Crystal record: AlNbP2I2 (P2/m)

AlNbP2I2 was modelled from InNbP2Br2 (P2/m; itself made from HfSe2 by substitution) by replacing Br by I, then replacing In by Al.

How was it computed?
PBE+D3(BJ): plane-wave DFT (VASP), gave the structure

Computing times, on virtual CPUs of a shared server
Method | k-points | One run
PBE+D3(BJ) (VASP) | 6×10×5 | 2.4 min on 1 CPU
One run is the wall time to compute the 6-atom cell from scratch, at fixed geometry with those k-points, plus any analysis of its bands, orbitals and charges, which differs between methods.

A machine-learned potential finds that this structure, once disturbed, distorts and gains at least 73 meV per atom. The density of states is a broadened average over interpolated bands, and can be 20% or more from the value at the Fermi level itself. The formation energy's elemental references include the I2 molecule and orthorhombic P.

Where are the atoms?
data_AlNbP2I2
_symmetry_space_group_name_H-M 'P2/m'
_symmetry_Int_Tables_number 10
_cell_length_a 6.075
_cell_length_b 3.705
_cell_length_c 6.426
_cell_angle_alpha 90
_cell_angle_beta 101.63
_cell_angle_gamma 90
loop_
_atom_site_label
_atom_site_fract_x
_atom_site_fract_y
_atom_site_fract_z
P1 0.1865 0 0.1948
I1 0.6737 0.5 0.292
Nb1 0 0 0.5
Al1 0 0.5 0

What does the calculation predict?
Property | PBE+D3(BJ)
Formation energy (eV/atom) | −0.256
Volume per atom (Å³) | 23.61
Density of states at E_F (states/eV per atom) | 0.47

It has no band gap in PBE+D3(BJ), and the states at the Fermi level are mainly Nb d and P p.